Relaxed structures: Ni4GeSi3

The amount of Al in Ni4GeSi3 was varied, by putting it in place of one Si atom (next to 6 Ni and 2 Si) in cells of 32 and 16 atoms. In each cell the atoms and the lattice relaxed.

Ni4GeSi3 (Cmc21), relaxed in r2SCAN:
{"group": "Cmc2_1", "cell": {"a": 6.7, "b": 11.257, "c": 5.196}, "sites": [["Ge", "4a", 0, 0.1669, 0.1821], ["Ni", "4a", 0, 0.0296, 0.5109], ["Ni", "4a", 0, 0.4698, 0.0045], ["Ni", "8b", 0.2489, 0.2188, 0.4945], ["Si", "4a", 0, 0.3346, 0.6792], ["Si", "8b", 0.2483, 0.4167, 0.3172]]}

Ni4GeSi3 (Cmc21), relaxed in PBEsol:
{"group": "Cmc2_1", "cell": {"a": 6.697, "b": 11.159, "c": 5.196}, "sites": [["Ge", "4a", 0, 0.1681, 0.1814], ["Ni", "4a", 0, 0.0306, 0.5124], ["Ni", "4a", 0, 0.4689, 0.0062], ["Ni", "8b", 0.2488, 0.2178, 0.4929], ["Si", "4a", 0, 0.3332, 0.6798], ["Si", "8b", 0.2484, 0.418, 0.3172]]}

Ni4GeSi3 (Cmc21), relaxed in r2SCAN+rVV10:
{"group": "Cmc2_1", "cell": {"a": 6.682, "b": 11.219, "c": 5.188}, "sites": [["Ge", "4a", 0, 0.1671, 0.1817], ["Ni", "4a", 0, 0.0299, 0.5112], ["Ni", "4a", 0, 0.4695, 0.0049], ["Ni", "8b", 0.2489, 0.2185, 0.4941], ["Si", "4a", 0, 0.3344, 0.679], ["Si", "8b", 0.2483, 0.4169, 0.3175]]}

Ni4GeSi3 (Cmc21), relaxed in HSE06:
{"group": "Cmc2_1", "cell": {"a": 6.667, "b": 11.163, "c": 5.222}, "sites": [["Ge", "4a", 0, 0.1677, 0.1826], ["Ni", "4a", 0, 0.03, 0.5108], ["Ni", "4a", 0, 0.4692, 0.0046], ["Ni", "8b", 0.2486, 0.2179, 0.4944], ["Si", "4a", 0, 0.3338, 0.6806], ["Si", "8b", 0.2484, 0.4175, 0.3163]]}

Ni4GeSi3 (Cmc21), relaxed in HSE12:
{"group": "Cmc2_1", "cell": {"a": 6.651, "b": 11.126, "c": 5.211}, "sites": [["Ge", "4a", 0, 0.1678, 0.1828], ["Ni", "4a", 0, 0.03, 0.5107], ["Ni", "4a", 0, 0.4692, 0.0046], ["Ni", "8b", 0.2486, 0.2178, 0.4943], ["Si", "4a", 0, 0.3337, 0.6807], ["Si", "8b", 0.2485, 0.4176, 0.3162]]}

Al substituting for Si (next to 6 Ni and 2 Si) in Ni4GeSi3 (Cmc21), 8.33% Al, relaxed in r2SCAN:
32
Lattice="-6.6808 0 0 3.3404 -5.6674 5.2053 -3.3404 5.6616 5.1991" pbc="T T T"
Si -5.005 -0.946 0.943
Si -1.676 -0.946 0.943
Si -3.34 1.837 1.721
Ni -3.34 -0.332 2.548
Ni 0 -0.311 2.531
Ni -5.082 -2.486 2.591
Ni -1.599 -2.486 2.591
Si -4.991 0.928 3.565
Si -1.689 0.928 3.565
Ge 0 -1.841 4.246
Ge -3.34 3.787 4.241
Al -3.34 -1.971 4.276
Si -6.681 3.792 4.264
Ni -3.34 -5.316 5.137
Ni 0 -5.354 5.179
Ni -3.34 0.337 5.188
Ni -6.681 0.356 5.164
Ni -5.018 2.483 5.217
Ni -1.663 2.483 5.217
Ni -1.546 -3.22 5.28
Ni 1.546 -3.22 5.28
Si -5.007 -0.956 6.162
Si -1.674 -0.956 6.162
Ge -3.34 -3.753 6.813
Si -3.34 1.841 6.845
Ge -6.681 1.929 6.871
Ni -5.009 -2.489 7.844
Ni -1.672 -2.489 7.844
Ni -3.34 -0.346 7.783
Ni 0 -0.31 7.752
Si -4.988 0.971 8.758
Si -1.693 0.971 8.758

Al substituting for Si (next to 6 Ni and 2 Si) in Ni4GeSi3 (Cmc21), 8.33% Al, relaxed in PBEsol:
32
Lattice="-6.6891 0 0 3.3445 -5.6158 5.2005 -3.3445 5.61 5.1943" pbc="T T T"
Si -5.014 -0.92 0.94
Si -1.675 -0.92 0.94
Si -3.345 1.832 1.719
Ni -3.345 -0.343 2.539
Ni 0 -0.318 2.521
Ni -5.091 -2.452 2.596
Ni -1.598 -2.452 2.596
Si -4.999 0.903 3.56
Si -1.69 0.903 3.56
Ge 0 -1.837 4.247
Ge -3.345 3.741 4.244
Al -3.345 -1.97 4.272
Si -6.689 3.74 4.257
Ni -3.345 -5.25 5.122
Ni 0 -5.299 5.167
Ni -3.345 0.34 5.173
Ni -6.689 0.365 5.153
Ni -5.024 2.45 5.22
Ni -1.665 2.45 5.22
Ni -1.554 -3.201 5.284
Ni 1.554 -3.201 5.284
Si -5.015 -0.932 6.155
Si -1.674 -0.932 6.155
Ge -3.345 -3.705 6.817
Si -3.345 1.837 6.834
Ge -6.689 1.928 6.867
Ni 0 -0.317 7.737
Ni -5.02 -2.455 7.845
Ni -1.669 -2.455 7.845
Ni -3.345 -0.354 7.766
Si -4.993 0.948 8.748
Si -1.696 0.948 8.748

Al substituting for Si (next to 6 Ni and 2 Si) in Ni4GeSi3 (Cmc21), 8.33% Al, relaxed in r2SCAN+rVV10:
32
Lattice="-6.67 0 0 3.335 -5.6454 5.1947 -3.335 5.6392 5.1882" pbc="T T T"
Si -4.998 -0.939 0.938
Si -1.672 -0.939 0.938
Si -3.335 1.831 1.718
Ni -3.335 -0.336 2.542
Ni 0 -0.313 2.525
Ni -5.073 -2.473 2.588
Ni -1.597 -2.473 2.588
Si -4.984 0.921 3.555
Si -1.686 0.921 3.555
Ge 0 -1.836 4.24
Ge -3.335 3.77 4.236
Al -3.335 -1.967 4.269
Si -6.67 3.773 4.256
Ni -3.335 -5.29 5.125
Ni 0 -5.331 5.166
Ni -3.335 0.337 5.175
Ni -6.67 0.358 5.152
Ni -5.009 2.47 5.208
Ni -1.661 2.47 5.208
Ni -1.545 -3.21 5.271
Ni 1.545 -3.21 5.271
Si -4.999 -0.95 6.147
Si -1.671 -0.95 6.147
Ge -3.335 -3.736 6.803
Si -3.335 1.836 6.832
Ge -6.67 1.924 6.859
Ni 0 -0.312 7.734
Ni -5.003 -2.476 7.829
Ni -1.667 -2.476 7.829
Ni -3.335 -0.348 7.765
Si -4.981 0.965 8.738
Si -1.689 0.965 8.738

Al substituting for Si (next to 6 Ni and 2 Si) in Ni4GeSi3 (Cmc21), 8.33% Al, relaxed in HSE06:
32
Lattice="-6.6248 0 0 3.3124 -5.6403 5.2319 -3.3124 5.6354 5.2266" pbc="T T T"
Si -4.965 -0.939 0.952
Si -1.66 -0.939 0.952
Si -3.312 1.835 1.718
Ni 0 -0.313 2.549
Ni -5.036 -2.466 2.603
Ni -1.588 -2.466 2.603
Ni -3.312 -0.333 2.557
Si -4.95 0.92 3.587
Si -1.675 0.92 3.587
Al -3.312 -1.957 4.287
Ge 0 -1.842 4.263
Si -6.625 3.769 4.279
Ge -3.312 3.767 4.264
Ni -3.312 -5.285 5.166
Ni 0 -5.329 5.204
Ni -3.312 0.344 5.217
Ni -6.625 0.353 5.192
Ni -4.979 2.462 5.243
Ni -1.646 2.462 5.243
Ni -1.541 -3.211 5.307
Ni 1.541 -3.211 5.307
Si -4.965 -0.946 6.201
Si -1.66 -0.946 6.201
Ge -3.312 -3.734 6.852
Si -3.312 1.839 6.872
Ge -6.625 1.92 6.9
Ni -3.312 -0.346 7.827
Ni 0 -0.312 7.793
Ni -4.971 -2.467 7.884
Ni -1.654 -2.467 7.884
Si -4.948 0.964 8.811
Si -1.677 0.964 8.811

Al substituting for Si (next to 6 Ni and 2 Si) in Ni4GeSi3 (Cmc21), 8.33% Al, relaxed in HSE12:
32
Lattice="-6.5917 0 0 3.2958 -5.6301 5.2275 -3.2958 5.6252 5.2224" pbc="T T T"
Si -4.941 -0.939 0.952
Si -1.651 -0.939 0.952
Si -3.296 1.831 1.715
Ni 0 -0.312 2.55
Ni -5.011 -2.461 2.599
Ni -1.581 -2.461 2.599
Ni -3.296 -0.332 2.554
Si -4.925 0.92 3.586
Si -1.667 0.92 3.586
Al -3.296 -1.951 4.281
Ge 0 -1.839 4.257
Si -6.592 3.764 4.275
Ge -3.296 3.762 4.259
Ni -3.296 -5.276 5.164
Ni 0 -5.32 5.2
Ni -3.296 0.344 5.215
Ni -6.592 0.351 5.189
Ni -4.954 2.457 5.237
Ni -1.638 2.457 5.237
Ni -1.533 -3.206 5.302
Ni 1.533 -3.206 5.302
Si -4.94 -0.946 6.198
Si -1.652 -0.946 6.198
Ge -3.296 -3.73 6.846
Si -3.296 1.835 6.865
Ge -6.592 1.915 6.892
Ni -3.296 -0.345 7.822
Ni 0 -0.311 7.788
Ni -4.946 -2.462 7.876
Ni -1.646 -2.462 7.876
Si -4.924 0.965 8.805
Si -1.668 0.965 8.805

Al substituting for Si (next to 6 Ni and 2 Si) in Ni4GeSi3 (Cmc21), 16.7% Al, relaxed in r2SCAN:
16
Lattice="0 -0.0056 5.1431 3.4078 -5.6358 0.0058 3.4078 5.6358 -0.0058" pbc="T T T"
Ni 1.816 2.443 0.059
Ni 5 2.443 0.059
Si 1.704 -0.924 0.935
Si 5.112 -0.924 0.935
Ge 3.408 -3.661 1.624
Si 3.408 1.821 1.671
Ni 3.408 -0.336 2.518
Ni 3.408 5.353 2.497
Ni 1.634 -2.481 2.582
Ni 5.181 -2.481 2.582
Si 1.737 0.925 3.522
Si 5.079 0.925 3.522
Al 3.408 -1.983 4.232
Ge 3.408 3.79 4.193
Ni 3.408 -5.261 5.093
Ni 3.408 0.309 5.12

Al substituting for Si (next to 6 Ni and 2 Si) in Ni4GeSi3 (Cmc21), 16.7% Al, relaxed in PBEsol:
16
Lattice="0 -0.0056 5.1356 3.4184 -5.5732 0.006 3.4184 5.5732 -0.006" pbc="T T T"
Ni 1.817 2.405 0.068
Ni 5.02 2.405 0.068
Si 1.705 -0.894 0.931
Si 5.132 -0.894 0.931
Ge 3.418 -3.599 1.63
Si 3.418 1.813 1.667
Ni 3.418 -0.351 2.506
Ni 3.418 5.285 2.485
Ni 1.634 -2.441 2.587
Ni 5.203 -2.441 2.587
Si 1.743 0.895 3.514
Si 5.094 0.895 3.514
Al 3.418 -1.984 4.225
Ge 3.418 3.735 4.194
Ni 3.418 -5.183 5.076
Ni 3.418 0.309 5.103

Al substituting for Si (next to 6 Ni and 2 Si) in Ni4GeSi3 (Cmc21), 16.7% Al, relaxed in r2SCAN+rVV10:
16
Lattice="0 -0.0056 5.1305 3.4044 -5.6098 0.0058 3.4044 5.6098 -0.0058" pbc="T T T"
Ni 1.814 2.429 0.061
Ni 4.995 2.429 0.061
Si 1.701 -0.916 0.93
Si 5.108 -0.916 0.93
Ge 3.404 -3.639 1.623
Si 3.404 1.814 1.669
Ni 3.404 -0.342 2.51
Ni 3.404 5.326 2.489
Ni 1.632 -2.466 2.579
Ni 5.177 -2.466 2.579
Si 1.735 0.917 3.511
Si 5.074 0.917 3.511
Al 3.404 -1.981 4.223
Ge 3.404 3.771 4.186
Ni 3.404 -5.231 5.079
Ni 3.404 0.308 5.105

Al substituting for Si (next to 6 Ni and 2 Si) in Ni4GeSi3 (Cmc21), 16.7% Al, relaxed in HSE06:
16
Lattice="0 -0.0051 5.1507 3.404 -5.5852 0.0054 3.404 5.5852 -0.0054" pbc="T T T"
Ni 1.806 2.41 0.061
Ni 5.002 2.41 0.061
Si 1.699 -0.905 0.938
Si 5.108 -0.905 0.938
Ge 3.404 -3.62 1.631
Si 3.404 1.818 1.667
Ni 3.404 -0.34 2.517
Ni 3.404 5.298 2.501
Ni 1.634 -2.445 2.589
Ni 5.174 -2.445 2.589
Si 1.734 0.907 3.528
Si 5.073 0.907 3.528
Al 3.404 -1.975 4.232
Ge 3.404 3.741 4.202
Ni 3.404 -5.206 5.099
Ni 3.404 0.309 5.125

Al substituting for Si (next to 6 Ni and 2 Si) in Ni4GeSi3 (Cmc21), 16.7% Al, relaxed in HSE12:
16
Lattice="0 -0.005 5.1375 3.3972 -5.5658 0.0052 3.3972 5.5658 -0.0052" pbc="T T T"
Ni 1.802 2.4 0.061
Ni 4.993 2.4 0.061
Si 1.696 -0.901 0.935
Si 5.099 -0.901 0.935
Ge 3.397 -3.606 1.628
Si 3.397 1.815 1.663
Ni 3.397 -0.34 2.51
Ni 3.397 5.279 2.495
Ni 1.632 -2.434 2.582
Ni 5.162 -2.434 2.582
Si 1.731 0.902 3.519
Si 5.064 0.902 3.519
Al 3.397 -1.97 4.221
Ge 3.397 3.726 4.191
Ni 3.397 -5.187 5.087
Ni 3.397 0.309 5.111
